Crystal record: Sc4AuCuAgCd (R-3m)

This crystal was modelled from Sc4AuAg2In (R-3m) by replacing In by Cd, then making a 2 + 2 superlattice of Ag and Cu (0001) planes (on the ordered crystal's own axes).

We optimised the atoms and lattice with plane-wave r2SCAN, keeping the symmetry. For comparison we relaxed it with the hybrid HSE06, PBEsol and the machine-learned potential SevenNet-0.

Computing times, on virtual CPUs of a shared AMD EPYC server
Method | k-points | One run
r2SCAN | 7×7×7 | 1.9 min on 2 CPUs
PBEsol | 7×7×7 | 2.4 min on 1 CPU
r2SCAN+D3(BJ) | 7×7×7 | 53 s on 2 CPUs
HSE06 | 7×7×7 | 1.8 min on 16 CPUs
HSE12s | 7×7×7 | 1.7 min on 16 CPUs
SevenNet-0 | n/a | under 1 s on 1 CPU
One run is the wall time to compute the 16-atom cell from scratch, at fixed geometry with those k-points, plus any analysis of its bands, orbitals and charges, which differs between methods.

HSE06 tends to make a metal's bands too wide and its moments too large, so a GGA is often nearer to measurement. The density of states is a broadened average over interpolated bands, and can be 20% or more from the value at the Fermi level itself.

The crystal is trigonal (R-3m). Its primitive cell in fractional coordinates:
a, b, c = 4.797, 4.797, 15.929 Å; α, β, γ = 98.66°, 81.34°, 120°
Sc 0.4394 0.5606 0.6818
Sc 0.9399 0.0601 0.1803
Sc 0.0606 0.9394 0.8182
Sc 0.5601 0.4399 0.3197
Sc 0.8124 0.1876 0.5627
Sc 0.3165 0.6835 0.0505
Sc 0.6876 0.3124 0.9373
Sc 0.1835 0.8165 0.4495
Cu 0.3796 0.6204 0.8613
Cu 0.1204 0.8796 0.6387
Ag 0.877 0.123 0.369
Ag 0.623 0.377 0.131
Cd 0.75 0.25 0.75
Cd 0.25 0.75 0.25
Au 0 0 0.9999
Au 0.5 0.5 0.5001

At 0 K, SevenNet-0 finds no imaginary vibration in a supercell of 64 atoms.

Property | r2SCAN | HSE06 | PBEsol | SevenNet-0
Formation energy (eV/atom) | −0.443 | −0.442 | −0.425 | −0.437
Volume per atom (Å³) | 19.54 | 19.82 | 19.01 | 19.99
Bulk modulus (GPa) | n/a | n/a | n/a | 81
Density of states within 0.4 eV of E_F (states/eV per atom) | 0.76 | 0.54 | 0.92 | n/a

It has no band gap in r2SCAN, and the states at the Fermi level are mainly Sc d. It has none in HSE06 or HSE12s either.